Computed properties of Mg3Zn4S2Se5 (R3m)

The starting structure is that of ZnSe (F-43m), with 2/7 of the Se replaced by S and 3/7 of the Zn replaced by Mg in one ordered arrangement.

Structure relaxed by PBE in the program VASP. Relaxed separately: the machine-learned potential PET-OMAD-S.

Computing times, on virtual CPUs of a shared server
Method | k-points | One run
PBE (VASP) | 7×7×7 | 3.7 min on 4 CPUs
PET-OMAD-S | n/a | under 1 s on 1 CPU
One run is the wall time to compute the 14-atom cell from scratch, at fixed geometry with those k-points, plus any analysis of its bands, orbitals and charges, which differs between methods.

The formation energy's elemental references include the S8 molecule.

Property | PBE | PET-OMAD-S
Band gap (eV) | 1.45 | n/a
Formation energy (eV/atom) | −0.962 | −0.937
Volume per atom (Å³) | 23.91 | 22.92
Bulk modulus (GPa) | n/a | 57
Harmonic-mean electron mass (m_e) | 0.152 | n/a
Harmonic-mean hole mass (m_e) | 0.40 | n/a

In PBE the gap is direct; the valence edge is mainly Se p.

At 0 K, PET-OMAD-S finds no imaginary vibration in a supercell of 56 atoms.

data_Mg3Zn4S2Se5
_symmetry_space_group_name_H-M 'R3m'
_symmetry_Int_Tables_number 160
_cell_length_a 4.067
_cell_length_b 4.067
_cell_length_c 70.087
_cell_angle_alpha 90
_cell_angle_beta 90
_cell_angle_gamma 120
loop_
_atom_site_label
_atom_site_fract_x
_atom_site_fract_y
_atom_site_fract_z
Mg1 0 0 0.7133
Mg2 0 0 0.4308
Mg3 0 0 0.144
S1 0 0 0.1089
S2 0 0 0.5363
Zn1 0 0 0.9976
Zn2 0 0 0.8598
Zn3 0 0 0.57
Zn4 0 0 0.2839
Se1 0 0 0.6763
Se2 0 0 0.3939
Se3 0 0 0.8244
Se4 0 0 0.2485
Se5 0 0 0.9623